Relaxed structures: Ta4NbW

Films of Ta4NbW with (110) faces were cut to different thicknesses. Each has the bulk's composition, and bare surfaces. The in-plane lattice was held at the bulk's, and all atoms relaxed.

The (110) surface of Ta4NbW (P4/mmm), 4.6 Å film, relaxed in r2SCAN:
12
Lattice="9.8844 0 0 0 4.624 0 0 0 15.2966" pbc="T T F"
Nb 0 2.312 6.477
Ta 1.615 0 6.647
W 4.942 0 6.584
Ta 8.269 0 6.647
Ta 3.399 2.312 6.595
Ta 6.485 2.312 6.595
Ta 1.615 2.312 8.65
Ta 8.269 2.312 8.65
Ta 3.399 0 8.702
Ta 6.485 0 8.702
W 4.942 2.312 8.713
Nb 0 0 8.82

The (110) surface of Ta4NbW (P4/mmm), 4.6 Å film, relaxed in PBEsol:
12
Lattice="9.8023 0 0 0 4.5931 0 0 0 15.2966" pbc="T T F"
Nb 0 2.297 6.513
Ta 1.623 0 6.641
W 4.901 0 6.607
Ta 8.18 0 6.641
Ta 3.357 2.297 6.586
Ta 6.445 2.297 6.586
Ta 3.357 0 8.711
Ta 6.445 0 8.711
Ta 1.623 2.297 8.656
W 4.901 2.297 8.689
Ta 8.18 2.297 8.656
Nb 0 0 8.784

The (110) surface of Ta4NbW (P4/mmm), 4.6 Å film, relaxed in r2SCAN+SOC:
12
Lattice="9.8882 0 0 0 4.6232 0 0 0 15.2966" pbc="T T F"
Nb 0 2.312 6.472
W 4.944 0 6.584
Ta 3.401 2.312 6.593
Ta 6.487 2.312 6.593
Ta 1.615 0 6.652
Ta 8.273 0 6.652
Ta 1.615 2.312 8.644
Ta 8.273 2.312 8.644
Ta 3.401 0 8.704
Ta 6.487 0 8.704
W 4.944 2.312 8.713
Nb 0 0 8.825

The (110) surface of Ta4NbW (P4/mmm), 6.9 Å film, relaxed in r2SCAN:
18
Lattice="9.8844 0 0 0 4.624 0 0 0 17.5931" pbc="T T F"
Nb 0 2.312 6.443
Ta 1.622 0 6.564
W 4.942 0 6.58
Ta 8.262 0 6.564
Ta 3.399 2.312 6.566
Ta 6.485 2.312 6.566
Nb 0 0 8.797
Ta 3.347 0 8.797
Ta 6.537 0 8.797
Ta 1.614 2.312 8.797
W 4.942 2.312 8.797
Ta 8.27 2.312 8.797
Ta 1.622 0 11.029
W 4.942 0 11.013
Ta 8.262 0 11.029
Ta 3.399 2.312 11.027
Ta 6.485 2.312 11.027
Nb 0 2.312 11.15

The (110) surface of Ta4NbW (P4/mmm), 6.9 Å film, relaxed in PBEsol:
18
Lattice="9.8023 0 0 0 4.5931 0 0 0 17.5931" pbc="T T F"
Nb 0 2.297 6.48
Ta 1.616 0 6.565
W 4.901 0 6.597
Ta 8.186 0 6.565
Ta 3.36 2.297 6.573
Ta 6.443 2.297 6.573
Nb 0 0 8.797
Ta 3.313 0 8.797
Ta 6.489 0 8.797
Ta 1.604 2.297 8.797
W 4.901 2.297 8.797
Ta 8.198 2.297 8.797
Ta 1.616 0 11.028
W 4.901 0 10.996
Ta 8.186 0 11.028
Ta 3.36 2.297 11.02
Ta 6.443 2.297 11.02
Nb 0 2.297 11.113

The (110) surface of Ta4NbW (P4/mmm), 6.9 Å film, relaxed in r2SCAN+SOC:
18
Lattice="9.8882 0 0 0 4.6232 0 0 0 17.5931" pbc="T T F"
Nb 0 2.312 6.44
Ta 1.621 0 6.569
W 4.944 0 6.581
Ta 8.267 0 6.569
Ta 3.4 2.312 6.566
Ta 6.488 2.312 6.566
Nb 0 0 8.797
Ta 3.35 0 8.797
Ta 6.539 0 8.797
Ta 1.616 2.312 8.797
W 4.944 2.312 8.797
Ta 8.272 2.312 8.797
Ta 1.621 0 11.024
W 4.944 0 11.013
Ta 8.267 0 11.024
Ta 3.4 2.312 11.027
Ta 6.488 2.312 11.027
Nb 0 2.312 11.153
